Orthorhombic Zn8SSe2Te5 from first principles

Zn8SSe2Te5 was built from Cd8SSe2Te5 (Pmm2; itself made from Cd4SeTe3 by substitution) by replacing Cd by Zn.

We optimised the atoms and lattice with plane-wave HSE06 in VASP, keeping the symmetry. We then ran the hybrid LC-ωPBE (VASP) on the result. For comparison we relaxed it with r2SCAN (VASP) and the machine-learned potential PET-OMAD-S+D3(BJ).

Computing times, on virtual CPUs of a shared Intel Xeon server
Method | k-points | One run
HSE06 (VASP) | 4×1×3 | 8.3 min on 16 CPUs
r2SCAN (VASP) | 7×2×5 | 4.4 min on 16 CPUs
LC-ωPBE (VASP) | 4×1×3 | 4 min on 16 CPUs
PET-OMAD-S+D3(BJ) | n/a | under 1 s on 1 CPU
One run is the wall time to compute the 16-atom cell from scratch, at fixed geometry with those k-points, plus any analysis of its bands, orbitals and charges, which differs between methods. Semilocal runs correct the energies, forces and stresses of HSE06 (VASP) for a coarse k-mesh, and a single run's time leaves them out.

Spin-orbit coupling is left out of the properties listed below, though the crystal holds Te. The formation energy's elemental references include the S8 molecule. LC-ωPBE is a long-range-corrected hybrid that was made for molecules, and leaves out a solid's screening. LC-ωPBE typically makes a semiconductor's gap 4.5 eV too wide. The HSE06 k-mesh is coarse, which can put its gap about 0.05 eV off.

The crystal is orthorhombic, Pmm2 (No. 25), with a = 4.207 Å, b = 16.850 Å, c = 5.924 Å. Its sites are S 1d (1/2, 1/2, 0.750); Se 2h (1/2, 0.2587, 0.750); Zn 2g (0, 0.2544, 0.980), 2h (1/2, 0.1362, 0.515), 1a (0, 0, 0.012), 2h (1/2, 0.3839, 0.518), 1b (0, 1/2, 0.964); Te 2g (0, 0.1311, 0.251), 1c (1/2, 0, 0.748), 2g (0, 0.3794, 0.248).

At 0 K, PET-OMAD-S+D3(BJ) finds no imaginary vibration in a supercell of 64 atoms.

Property | Method and value
Band gap (eV) | HSE06 gives 1.69, r2SCAN gives 1.28, LC-ωPBE gives 6.15
Formation energy (eV/atom) | HSE06 gives −0.685, r2SCAN gives −0.656, PET-OMAD-S+D3(BJ) gives −0.428
Volume per atom (Å³) | HSE06 gives 26.24, r2SCAN gives 25.83, PET-OMAD-S+D3(BJ) gives 24.47
Bulk modulus (GPa) | PET-OMAD-S+D3(BJ) gives 60
Harmonic-mean electron mass (m_e) | r2SCAN gives 0.135
Harmonic-mean hole mass (m_e) | r2SCAN gives 0.29

In HSE06 the gap is direct; the valence edge is mainly Te p.